Relaxed structures: Ga5Al3Sb8

In Ga5Al3Sb8, one Al atom in 6 (site 2 of 2) was replaced by B or Zn. All runs used one cell of 32 atoms, in which the atoms and the lattice relaxed.

Ga5Al3Sb8 (Pm), relaxed in r2SCAN (our DFT code):
{"group": "Pm", "cell": {"a": 7.53, "b": 8.698, "c": 7.53, "beta": 109.36}, "sites": [["Al", "1b", 0.4996, 0.5, 0.9993], ["Al", "2c", 0.4996, 0.2495, 0.4999], ["Ga", "1a", 0.0004, 0, 0.5005], ["Ga", "1a", 0.4997, 0, 0.9999], ["Ga", "1b", 0.0003, 0.5, 0.5], ["Ga", "2c", 0.0003, 0.2495, 0], ["Sb", "1a", 0.3745, 0, 0.6262], ["Sb", "1a", 0.8746, 0, 0.1253], ["Sb", "1b", 0.3741, 0.5, 0.624], ["Sb", "1b", 0.8763, 0.5, 0.1253], ["Sb", "2c", 0.3745, 0.249, 0.1244], ["Sb", "2c", 0.8758, 0.25, 0.6254]]}

Ga5Al3Sb8 (Pm), relaxed in PBEsol (our DFT code):
{"group": "Pm", "cell": {"a": 7.502, "b": 8.668, "c": 7.502, "beta": 109.3}, "sites": [["Al", "1b", 0.9993, 0.5, 0.4998], ["Al", "2c", 0.4998, 0.2495, 0.4998], ["Ga", "1a", 0.5004, 0, 0.0003], ["Ga", "1a", 0.9999, 0, 0.4999], ["Ga", "1b", 0.5, 0.5, 0.0001], ["Ga", "2c", 0.0001, 0.2494, 0.0002], ["Sb", "1a", 0.1253, 0, 0.8745], ["Sb", "1a", 0.6264, 0, 0.3744], ["Sb", "1b", 0.1254, 0.5, 0.8765], ["Sb", "1b", 0.6239, 0.5, 0.3738], ["Sb", "2c", 0.1242, 0.2488, 0.3743], ["Sb", "2c", 0.6256, 0.25, 0.876]]}

Ga5Al3Sb8 (Pm), relaxed in HSE06 (our DFT code):
{"group": "Pm", "cell": {"a": 7.534, "b": 8.701, "c": 7.534, "beta": 109.47}, "sites": [["Al", "1b", 0.4997, 0.5, 0.9996], ["Al", "2c", 0.4997, 0.2497, 0.5], ["Ga", "1a", 0.0002, 0, 0.5003], ["Ga", "1a", 0.4998, 0, 0.0001], ["Ga", "1b", 0.0001, 0.5, 0.4999], ["Ga", "2c", 0.0002, 0.2496, 0], ["Sb", "1a", 0.3747, 0, 0.6259], ["Sb", "1a", 0.8748, 0, 0.1251], ["Sb", "1b", 0.3744, 0.5, 0.6244], ["Sb", "1b", 0.8759, 0.5, 0.1251], ["Sb", "2c", 0.3747, 0.2493, 0.1247], ["Sb", "2c", 0.8756, 0.25, 0.6252]]}

Ga5Al3Sb8 (Pm), relaxed in LDA (CP2K):
{"group": "Pm", "cell": {"a": 7.434, "b": 8.59, "c": 7.435, "beta": 109.31}, "sites": [["Al", "1b", 0.4997, 0.5, 0.9993], ["Al", "2c", 0.4998, 0.2495, 0.4998], ["Ga", "1a", 0.0004, 0, 0.5004], ["Ga", "1a", 0.4999, 0, 0.9999], ["Ga", "1b", 0.0002, 0.5, 0.5], ["Ga", "2c", 0.0002, 0.2495, 0.0001], ["Sb", "1a", 0.3746, 0, 0.6261], ["Sb", "1a", 0.8746, 0, 0.1254], ["Sb", "1b", 0.3742, 0.5, 0.624], ["Sb", "1b", 0.8761, 0.5, 0.1254], ["Sb", "2c", 0.3744, 0.249, 0.1244], ["Sb", "2c", 0.8758, 0.25, 0.6255]]}

B substituting for Al (site 2 of 2) in Ga5Al3Sb8 (Pm), 1 in 6, relaxed in r2SCAN (our DFT code):
32
Lattice="4.9835 0 7.04 -7.4664 8.6093 -0.0062 -7.4664 -8.6093 -0.0062" pbc="T T T"
Ga -11.208 0.007 -0.002
Ga -3.742 -0.007 0.004
Ga -3.73 4.305 0.004
Ga -7.501 -6.412 0.082
Ga -7.501 -2.197 0.082
Sb -3.725 -4.305 2.631
Sb -11.217 0.049 2.633
Sb -3.751 -0.049 2.639
Sb -7.397 2.15 2.568
Sb -7.397 6.46 2.568
Sb -7.62 -2.36 2.749
Sb -3.479 4.305 2.705
Sb -0.153 2.36 2.755
Al -5.051 -6.411 3.522
Al -5.051 -2.198 3.522
Ga -8.71 -0.007 3.511
Ga -1.244 0.007 3.517
Al -4.895 2.176 3.502
Al -8.682 4.305 3.489
B -1.251 4.305 3.521
Al -4.895 6.434 3.502
Sb -1.219 4.305 5.903
Sb -1.244 -4.305 6.16
Sb 2.494 -2.151 6.156
Sb -4.977 -2.149 6.168
Sb -1.255 -0.051 6.179
Sb -8.722 0.051 6.173
Sb 2.489 2.149 6.174
Sb -4.973 2.151 6.15
Ga -2.456 2.176 6.946
Ga -2.456 6.433 6.946
Ga 1.247 -4.305 7.036

B substituting for Al (site 2 of 2) in Ga5Al3Sb8 (Pm), 1 in 6, relaxed in PBEsol (our DFT code):
32
Lattice="4.9675 0 7.0153 -7.4386 8.575 -0.009 -7.4386 -8.575 -0.009" pbc="T T T"
Ga -11.169 0.005 -0.005
Ga -3.73 -0.005 0.004
Ga -3.719 4.287 0.003
Ga -7.474 -6.386 0.087
Ga -7.474 -2.189 0.087
Sb -7.363 2.14 2.547
Sb -7.363 6.435 2.547
Sb -3.708 -4.287 2.62
Sb -3.735 -0.052 2.629
Sb -11.173 0.052 2.62
Sb -7.601 -2.359 2.744
Sb -3.45 4.287 2.696
Sb -0.163 2.359 2.753
Al -5.038 -6.384 3.507
Al -5.038 -2.191 3.507
Ga -8.674 -0.004 3.494
Ga -1.236 0.004 3.503
Al -4.871 2.171 3.486
Al -8.644 4.287 3.472
B -1.246 4.287 3.509
Al -4.871 6.404 3.486
Sb -1.21 4.287 5.866
Sb -1.237 -4.287 6.139
Sb -4.954 -2.14 6.145
Sb 2.484 -2.142 6.134
Sb -8.688 0.054 6.147
Sb -4.954 2.142 6.126
Sb -1.249 -0.054 6.156
Sb 2.484 2.14 6.154
Ga -2.444 2.171 6.909
Ga -2.444 6.404 6.909
Ga 1.244 -4.287 7.01

B substituting for Al (site 2 of 2) in Ga5Al3Sb8 (Pm), 1 in 6, relaxed in HSE06 (our DFT code):
32
Lattice="4.9768 0 7.0315 -7.4678 8.6091 0.0018 -7.4678 -8.6091 0.0018" pbc="T T T"
Ga -11.211 0.007 0.009
Ga -3.743 -0.007 0.007
Ga -3.733 4.305 0.006
Ga -7.503 -6.41 0.09
Ga -7.503 -2.199 0.09
Sb -3.727 -4.305 2.636
Sb -11.226 0.049 2.645
Sb -3.758 -0.049 2.643
Sb -7.399 2.152 2.577
Sb -7.399 6.457 2.577
Sb -3.473 4.305 2.712
Sb -7.627 -2.369 2.759
Sb -0.16 2.369 2.757
Al -5.057 -6.409 3.525
Al -5.057 -2.2 3.525
Ga -8.715 -0.008 3.519
Ga -1.247 0.008 3.517
Al -4.896 2.178 3.506
Al -8.685 4.305 3.498
B -1.253 4.305 3.521
Al -4.896 6.431 3.506
Sb -1.227 4.305 5.891
Sb 2.487 -2.151 6.149
Sb -1.251 -4.305 6.157
Sb -4.987 -2.149 6.168
Sb -1.264 -0.051 6.18
Sb -8.732 0.051 6.182
Sb 2.481 2.149 6.166
Sb -4.981 2.151 6.151
Ga -2.463 2.179 6.945
Ga -2.463 6.431 6.945
Ga 1.241 -4.305 7.031

B substituting for Al (site 2 of 2) in Ga5Al3Sb8 (Pm), 1 in 6, relaxed in LDA (CP2K):
32
Lattice="4.9236 0 6.9539 -7.3722 8.5008 -0.0093 -7.3722 -8.5008 -0.0093" pbc="T T T"
Ga -11.068 0.005 -0.006
Ga -3.696 -0.005 0.003
Ga -3.686 4.25 0.003
Ga -7.407 -6.331 0.082
Ga -7.407 -2.169 0.082
Sb -7.299 2.124 2.529
Sb -7.299 6.377 2.529
Sb -3.677 -4.25 2.598
Sb -11.075 0.049 2.597
Sb -3.703 -0.049 2.606
Sb -7.527 -2.332 2.715
Sb -0.154 2.332 2.724
Sb -3.429 4.25 2.671
Al -8.57 4.25 3.442
Al -4.991 -6.33 3.475
Al -4.991 -2.171 3.475
Ga -8.597 -0.004 3.463
Ga -1.225 0.004 3.472
Al -4.83 2.151 3.456
B -1.234 4.25 3.478
Al -4.83 6.35 3.456
Sb -1.2 4.25 5.823
Sb -1.225 -4.25 6.083
Sb -4.91 -2.123 6.088
Sb 2.464 -2.123 6.079
Sb -1.237 -0.052 6.102
Sb -8.609 0.052 6.092
Sb -4.908 2.123 6.07
Sb 2.462 2.123 6.097
Ga 1.235 -4.25 6.947
Ga -2.421 2.151 6.853
Ga -2.421 6.35 6.853

Zn substituting for Al (site 2 of 2) in Ga5Al3Sb8 (Pm), 1 in 6, relaxed in r2SCAN (our DFT code):
32
Lattice="4.9947 0 7.063 -7.5228 8.7003 0.0218 -7.5228 -8.7003 0.0218" pbc="T T T"
Ga -7.514 -6.544 0.045
Ga -7.514 -2.156 0.045
Ga -11.28 -0.009 0.034
Ga -3.757 0.009 0.012
Ga -7.507 2.196 0.024
Ga -3.784 4.35 0.031
Ga -7.507 6.504 0.024
Sb -3.787 -4.35 2.665
Sb -7.552 -2.204 2.687
Sb -0.022 -2.163 2.658
Sb -11.277 -0.01 2.689
Sb -3.754 0.01 2.667
Sb -7.545 2.163 2.68
Sb -0.029 2.204 2.665
Sb -3.747 4.35 2.682
Al -5.037 -6.543 3.537
Zn -8.78 -4.35 3.543
Al -1.27 -4.35 3.54
Al -5.037 -2.157 3.537
Ga -8.764 -0.026 3.545
Ga -1.242 0.026 3.523
Al -5.021 2.191 3.538
Al -5.021 6.509 3.538
Sb -5.034 -6.514 6.216
Sb -1.285 -4.35 6.216
Sb -5.034 -2.186 6.216
Sb 2.49 -2.171 6.194
Sb -8.797 -0.011 6.208
Sb -1.274 0.011 6.187
Sb -5.033 2.171 6.216
Sb -1.283 4.35 6.159
Ga -6.287 4.35 7.094

Zn substituting for Al (site 2 of 2) in Ga5Al3Sb8 (Pm), 1 in 6, relaxed in PBEsol (our DFT code):
32
Lattice="4.9761 0 7.0357 -7.4939 8.6678 0.021 -7.4939 -8.6678 0.021" pbc="T T T"
Ga -7.484 -6.521 0.045
Ga -7.484 -2.147 0.045
Ga -11.237 -0.011 0.031
Ga -3.743 0.011 0.01
Ga -7.477 2.19 0.022
Ga -3.774 4.334 0.033
Ga -7.477 6.478 0.022
Sb -0.023 -2.153 2.646
Sb -3.774 -4.334 2.652
Sb -7.528 -2.203 2.679
Sb -11.232 -0.011 2.677
Sb -3.738 0.011 2.656
Sb -7.517 2.153 2.667
Sb -0.034 2.203 2.658
Sb -3.721 4.334 2.672
Al -5.018 -6.52 3.523
Zn -8.747 -4.334 3.53
Al -1.265 -4.334 3.527
Al -5.018 -2.148 3.523
Ga -8.729 -0.028 3.531
Ga -1.235 0.028 3.51
Al -5.002 2.186 3.524
Al -5.002 6.482 3.524
Sb -1.276 4.334 6.125
Sb -5.014 -6.487 6.194
Sb -1.281 -4.334 6.195
Sb -5.014 -2.181 6.194
Sb 2.482 -2.162 6.171
Sb -8.763 -0.011 6.183
Sb -1.269 0.011 6.162
Sb -5.012 2.162 6.192
Ga -6.261 4.334 7.064

Zn substituting for Al (site 2 of 2) in Ga5Al3Sb8 (Pm), 1 in 6, relaxed in HSE06 (our DFT code):
32
Lattice="5.0071 0 7.0786 -7.5384 8.6856 0.0196 -7.5384 -8.6856 0.0196" pbc="T T T"
Ga -7.533 -6.533 0.041
Ga -7.533 -2.152 0.041
Ga -11.306 -0.009 0.031
Ga -3.768 0.009 0.011
Ga -7.528 2.193 0.027
Ga -3.799 4.343 0.034
Ga -7.528 6.493 0.027
Sb -7.552 -6.493 2.685
Sb -3.789 -4.343 2.67
Sb -7.552 -2.193 2.685
Sb -0.02 -2.162 2.666
Sb -11.299 -0.013 2.69
Sb -3.761 0.013 2.67
Sb -7.559 2.162 2.686
Sb -3.759 4.343 2.683
Al -5.043 -6.532 3.545
Al -1.273 -4.343 3.549
Al -5.043 -2.153 3.545
Ga -1.247 0.027 3.533
Al -5.035 2.189 3.545
Al -5.035 6.497 3.545
Zn -8.8 -4.343 3.55
Ga -8.785 -0.027 3.553
Sb -5.041 -6.502 6.223
Sb -1.284 -4.343 6.224
Sb -5.041 -2.183 6.223
Sb 2.498 -2.168 6.203
Sb -8.811 -0.013 6.218
Sb -1.273 0.013 6.198
Sb -5.041 2.168 6.223
Sb -1.282 4.343 6.177
Ga 1.239 -4.343 7.088

Zn substituting for Al (site 2 of 2) in Ga5Al3Sb8 (Pm), 1 in 6, relaxed in LDA (CP2K):
32
Lattice="4.9337 0 6.9756 -7.4274 8.591 0.019 -7.4274 -8.591 0.019" pbc="T T T"
Ga -7.418 -6.462 0.043
Ga -7.418 -2.129 0.043
Ga -11.138 -0.01 0.029
Ga -3.71 0.01 0.01
Ga -7.412 2.169 0.021
Ga -3.738 4.295 0.029
Ga -7.412 6.422 0.021
Sb -3.739 -4.295 2.63
Sb -0.021 -2.136 2.625
Sb -3.706 0.01 2.633
Sb -7.448 2.136 2.644
Sb -0.031 2.182 2.635
Sb -3.691 4.295 2.649
Sb -7.459 -2.182 2.654
Sb -11.134 -0.01 2.652
Al -4.974 -6.461 3.491
Zn -8.667 -4.295 3.497
Al -1.253 -4.295 3.496
Al -4.974 -2.13 3.491
Ga -8.653 -0.026 3.499
Ga -1.225 0.026 3.48
Al -4.956 2.165 3.492
Al -4.956 6.426 3.492
Sb -4.967 -6.431 6.136
Sb -1.267 -4.295 6.137
Sb -4.967 -2.16 6.136
Sb 2.462 -2.142 6.116
Sb -8.683 -0.011 6.128
Sb -1.256 0.011 6.109
Sb -4.966 2.142 6.135
Sb -1.264 4.295 6.073
Ga -6.204 4.295 7.001
